Relaxed structures: Al6Ge5

In Al6Ge5, one Al atom in 24 was replaced by Cr or Pd. All runs used one cell of 44 atoms, in which the atoms and the lattice relaxed.

Cr substituting for Al in Al6Ge5 (R-3c), 1 in 24, spin-polarized, relaxed in r2SCAN:
44
Lattice="5.7614 3.2099 -7.7576 -5.7124 3.2198 -7.7176 -0.033 6.6764 7.8424" pbc="T T T"
Ge 0.081 6.452 -13.842
Ge 0.112 6.458 -11.376
Al -1.76 4.913 -10.761
Al 2.385 5.678 -10.747
Cr -0.375 8.699 -10.302
Al 0.496 4.199 -8.733
Al -2.386 7.357 -8.599
Al 1.901 8.155 -8.566
Ge -0.035 6.599 -8.126
Ge 1.977 3.127 -6.799
Al -3.387 3.991 -6.686
Ge -4.029 6.538 -6.728
Ge 2.015 9.974 -6.697
Al 3.949 4.819 -6.648
Al -0.486 10.776 -6.568
Ge 0.001 6.599 -5.599
Al 1.781 4.965 -4.936
Al -2.269 5.809 -4.925
Ge -1.688 3.246 -4.832
Al 0.482 8.909 -4.833
Ge 3.819 6.551 -4.689
Ge -2.01 9.703 -4.727
Ge 1.977 3.422 -2.918
Ge -3.649 6.379 -2.86
Al -0.514 4.221 -2.786
Ge 1.754 9.827 -2.843
Al 2.384 7.283 -2.73
Al -1.781 8.18 -2.712
Ge 0.049 6.573 -2.163
Al 0.484 2.332 -1.042
Al -3.951 8.242 -1.008
Ge -2.018 3.13 -0.92
Al 3.406 9.149 -0.94
Ge -2.027 10.056 -0.888
Ge 3.934 6.647 -0.797
Ge -0.059 6.593 0.333
Al -0.516 8.986 0.95
Al 2.243 5.889 0.997
Al -1.814 4.951 1.056
Al 0.474 4.14 3.137
Al -2.294 7.366 3.064
Al 1.758 8.236 3.062
Ge -0.009 6.563 3.658
Ge -0.05 6.65 6.143

Cr substituting for Al in Al6Ge5 (R-3c), 1 in 24, spin-polarized, relaxed in PBEsol:
44
Lattice="5.7393 3.1781 -7.7143 -5.6842 3.17 -7.6771 -0.0204 6.6709 7.8329" pbc="T T T"
Ge 0.104 6.387 -13.794
Ge 0.077 6.479 -11.317
Al -1.747 4.871 -10.722
Al 2.344 5.663 -10.687
Cr -0.26 8.654 -10.187
Al 0.493 4.153 -8.684
Al -2.385 7.327 -8.611
Al 1.91 8.115 -8.44
Ge -0.047 6.56 -8.149
Ge 1.948 3.068 -6.767
Al -3.346 3.955 -6.654
Ge -4.013 6.507 -6.703
Al 3.915 4.756 -6.617
Ge 2.045 9.917 -6.606
Al -0.469 10.71 -6.479
Ge 0.022 6.572 -5.611
Al 1.736 4.909 -4.9
Al -2.235 5.799 -4.916
Ge -1.661 3.224 -4.796
Al 0.495 8.841 -4.759
Ge -2.004 9.63 -4.668
Ge 3.879 6.362 -4.563
Ge 1.925 3.386 -2.899
Ge -3.575 6.287 -2.822
Ge 1.741 9.79 -2.798
Al -0.557 4.209 -2.743
Al 2.409 7.242 -2.716
Al -1.75 8.134 -2.656
Ge 0.084 6.534 -2.139
Al 0.467 2.308 -1.011
Al -3.951 8.154 -0.985
Ge -2.04 3.099 -0.895
Al 3.387 9.124 -0.906
Ge -2.029 10.018 -0.873
Ge 4.02 6.639 -0.806
Ge -0.056 6.536 0.369
Al 2.283 5.91 0.979
Al -0.545 8.923 0.967
Al -1.763 4.862 1.161
Al 0.516 4.105 3.145
Al -2.274 7.347 3.101
Al 1.728 8.208 3.079
Ge -0.003 6.508 3.648
Ge -0.05 6.638 6.142

Pd substituting for Al in Al6Ge5 (R-3c), 1 in 24, relaxed in r2SCAN:
44
Lattice="5.7611 3.2135 -7.7382 -5.6821 3.2163 -7.6808 -0.0409 6.6958 7.8228" pbc="T T T"
Ge 0.114 6.535 -13.737
Ge 0.149 6.575 -11.271
Al -1.716 4.939 -10.678
Al 2.442 5.742 -10.701
Pd -0.168 8.878 -10.204
Al -2.184 7.506 -8.754
Al 0.453 4.187 -8.699
Al 1.898 8.117 -8.523
Ge 0.005 6.555 -8.015
Ge 1.987 3.111 -6.784
Al -3.376 3.976 -6.718
Ge -3.956 6.587 -6.733
Ge 1.972 9.969 -6.684
Al 3.933 4.84 -6.611
Al -0.511 10.871 -6.403
Ge 0.059 6.591 -5.512
Al -2.222 5.773 -5.033
Al 1.796 4.921 -4.917
Ge -1.64 3.243 -4.824
Al 0.475 8.914 -4.803
Ge 3.816 6.502 -4.571
Ge -2.001 9.682 -4.629
Ge 1.979 3.403 -2.913
Ge -3.413 6.206 -2.888
Ge 1.726 9.94 -2.864
Al -0.487 4.26 -2.773
Al 2.329 7.389 -2.728
Al -1.899 8.199 -2.527
Ge 0.026 6.62 -2.136
Al -4.642 7.72 -1.207
Al 0.536 2.353 -1.036
Al 3.381 9.312 -0.993
Ge -1.964 3.149 -0.88
Ge -2.044 10.047 -0.879
Ge 4.027 6.824 -0.835
Ge -0.003 6.588 0.361
Al -0.52 8.98 0.927
Al 2.337 5.882 0.959
Al -1.777 4.961 1.125
Al -2.291 7.406 3.011
Al 1.762 8.217 3.038
Al 0.512 4.052 3.19
Ge -0.014 6.523 3.625
Ge -0.047 6.718 6.109

Pd substituting for Al in Al6Ge5 (R-3c), 1 in 24, relaxed in PBEsol:
44
Lattice="5.7497 3.2791 -7.7686 -5.608 3.2648 -7.6713 -0.0582 6.6369 7.7593" pbc="T T T"
Ge 0.113 6.65 -13.732
Ge 0.101 6.751 -11.249
Al -1.618 4.933 -10.695
Al 2.402 5.893 -10.738
Pd -0.066 9.125 -10.36
Al -1.823 7.61 -9.144
Al 0.484 4.183 -8.647
Al 1.751 8.149 -8.528
Ge -0.012 6.483 -7.87
Ge 2.011 3.088 -6.787
Ge 2.019 10.065 -6.778
Al -3.379 4.04 -6.714
Al 3.893 4.926 -6.676
Ge -3.932 6.66 -6.741
Al -0.494 10.925 -6.481
Ge 0.155 6.587 -5.399
Al -2.176 5.863 -5.096
Al 1.835 4.863 -4.885
Al 0.55 8.973 -4.908
Ge -1.632 3.304 -4.832
Ge -1.958 9.635 -4.716
Ge 3.809 6.54 -4.598
Ge 1.966 3.341 -2.905
Ge -3.315 6.115 -2.897
Ge 1.704 10.013 -2.93
Al -0.486 4.31 -2.802
Al 2.283 7.453 -2.818
Al -1.861 8.185 -2.604
Ge 0.044 6.641 -2.106
Al -4.488 7.784 -1.285
Al 3.387 9.37 -1.08
Al 0.502 2.405 -1.027
Ge 4.037 6.873 -0.958
Ge -1.991 3.188 -0.897
Ge -2.077 10.027 -0.936
Ge 0.043 6.54 0.391
Al 2.428 5.812 0.768
Al -0.558 8.923 0.876
Al -1.767 4.933 1.11
Al 1.755 8.142 2.938
Al -2.285 7.4 2.985
Al 0.532 4.072 3.11
Ge -0.021 6.499 3.586
Ge -0.029 6.707 6.082
